Triclinic As4Sb4Se5STe6 from first principles

As4Sb4Se5STe6 was derived from Bi2Sb2S3Te3 (C2/m; itself made from Bi2Te3 by substitution) by replacing Bi by As, then replacing 83.3% of the S by Se in an ordered pattern.

PBE+D3(BJ): plane-wave DFT (our DFT code), gave the structure
PET-OMat-S+D3(BJ): machine-learned potential, relaxed for itself

Computing times, on virtual CPUs of a shared Intel Xeon (Granite Rapids) server
Method | k-points | One run
PBE+D3(BJ) (our DFT code) | 3×3×2 | 2.3 min on 2 CPUs
PET-OMat-S+D3(BJ) | n/a | under 1 s on 1 CPU
One run is the wall time to compute the 20-atom cell from scratch, at fixed geometry with those k-points, plus any analysis of its bands, orbitals and charges, which differs between methods.

Spin-orbit coupling is left out of the properties listed below, though the crystal holds Te. The formation energy's elemental references include the S8 molecule.

Triclinic, P-1 (No. 2), with a = 8.046 Å, b = 8.066 Å, c = 9.774 Å, α = 90.0°, β = 101.8°, γ = 119.8°
Se 1a (0, 0, 0), 2i (0.201, 0.079, 0.642), 2i (0.700, 0.078, 0.643)
S 1d (1/2, 0, 0)
Sb 2i (0.090, 0.280, 0.800), 2i (0.412, 0.729, 0.192)
Te 2i (0.277, 0.376, 0.354), 2i (0.224, 0.628, 0.639), 1c (0, 1/2, 0), 1e (1/2, 1/2, 0)
As 2i (0.891, 0.189, 0.188), 2i (0.392, 0.189, 0.187)

At 0 K, PET-OMat-S+D3(BJ) finds no imaginary vibration in a supercell of 80 atoms.

Method | Band gap (eV) | Formation energy (eV/atom) | Volume per atom (Å³) | Bulk modulus (GPa)
PBE+D3(BJ) | 0.06 | −0.114 | 26.73 | n/a
PET-OMat-S+D3(BJ) | n/a | −0.127 | 26.75 | 36

The PBE+D3(BJ) gap is so narrow that the bands may be crossed or inverted. The hybrid HSE06@PBE in the program GPAW has no result, as it needs a gap in the underlying bands, and they have none.